SnSc2Se4 (I-4m2)

SnSc2Se4 was modelled from SnSb2Se4 (I-4m2; itself made from GeSb2Te4 by substitution) by replacing Sb by As, then replacing As by Sc.

How was it computed?
r2SCAN: meta-GGA DFT (VASP), gave the structure
PBEsol: plane-wave DFT (VASP), relaxed for itself
PET-MAD-S 1.6: machine-learned potential, relaxed for itself

Computing times, on virtual CPUs of a shared Intel Xeon server
Method | k-points | One run
r2SCAN (VASP) | 9×9×9 | not given
r2SCAN (GPAW) | 9×9×9 | 11 min on 8 CPUs
PBEsol (VASP) | 9×9×9 | not given
TPSS (VASP) | 9×9×9 | not given
PET-MAD-S 1.6 | n/a | under 1 s on 1 CPU
One run is the wall time to compute the 7-atom cell from scratch, at fixed geometry with those k-points, plus any analysis of its bands, orbitals and charges, which differs between methods.

What does the calculation predict?
Property | Method and value
Band gap (eV) | r2SCAN gives 0.14, PBEsol gives 0.00
Formation energy (eV/atom) | r2SCAN gives −1.396, PBEsol gives −1.226, PET-MAD-S 1.6 gives −1.400
Volume per atom (Å³) | r2SCAN gives 25.36, PBEsol gives 24.54, PET-MAD-S 1.6 gives 25.27
Bulk modulus (GPa) | PET-MAD-S 1.6 gives 57

What is known of its stability?
At 0 K, PET-MAD-S 1.6 finds no imaginary vibration in a supercell of 56 atoms.

Where are the atoms?
data_SnSc2Se4
_symmetry_space_group_name_H-M 'I-4m2'
_symmetry_Int_Tables_number 119
_cell_length_a 5.629
_cell_length_b 5.629
_cell_length_c 11.206
_cell_angle_alpha 90
_cell_angle_beta 90
_cell_angle_gamma 90
loop_
_atom_site_label
_atom_site_fract_x
_atom_site_fract_y
_atom_site_fract_z
Se1 0.5 0 0.0105
Se2 0 0 0.2643
Sn1 0 0 0
Sc1 0 0 0.5
Sc2 0.5 0 0.25

Sc has 6 Se at 2.64 to 2.82 Å; Sn has 6 Se at 2.82 to 2.96 Å.